Relaxed structures: InGaAl2N4

The Al and Ga atoms of InGaAl2N4 were arranged in different patterns on the sites that they share. All patterns used one cell of 16 atoms with 6 of these sites, and the atoms and the lattice relaxed.

InGaAl2N4 (Aem2), relaxed in PBEsol:
{"group": "Aem2", "cell": {"a": 6.47, "b": 6.414, "c": 9.1}, "sites": [["Al", "4a", 0, 0, 0.0014], ["Al", "4c", 0.2389, 0.25, 0.7502], ["Ga", "4c", 0.2369, 0.25, 0.2503], ["In", "4b", 0.5, 0, 0.0016], ["N", "4c", 0.0073, 0.25, 0.8836], ["N", "4c", 0.4955, 0.25, 0.849], ["N", "8d", 0.226, 0.006, 0.6319]]}

InGaAl2N4 (P1), relaxed in PBEsol:
16
Lattice="-3.2097 -0.0004 4.5486 3.21 -0.0004 4.5488 0 6.4677 -0.0005" pbc="T T T"
In 0.003 3.244 0.01
Ga 0 6.459 0.007
N -0.035 1.499 1.218
N 0.003 4.972 1.253
Ga 1.606 1.542 2.277
Al -1.608 1.552 2.28
Al -1.607 4.92 2.276
N -1.607 3.235 3.16
N 1.608 3.265 3.181
N -1.57 0.001 3.439
N 1.57 6.423 3.461
In -0.002 3.244 4.561
Al -0.001 6.46 4.564
N 0.036 1.465 5.744
N -0.002 5.009 5.779
Al -1.602 4.917 6.821

InGaAl2N4 (Pm), relaxed in PBEsol:
{"group": "Pm", "cell": {"a": 4.548, "b": 3.208, "c": 6.472, "beta": 90.02}, "sites": [["Al", "1a", 0.0028, 0, 0.9973], ["Al", "1b", 0.4999, 0.5, 0.7618], ["Ga", "1b", 0.5012, 0.5, 0.2376], ["In", "1a", 0.0031, 0, 0.5032], ["N", "1a", 0.2562, 0, 0.2269], ["N", "1a", 0.2716, 0, 0.775], ["N", "1b", 0.6979, 0.5, 0.505], ["N", "1b", 0.7673, 0.5, 0.9932]]}
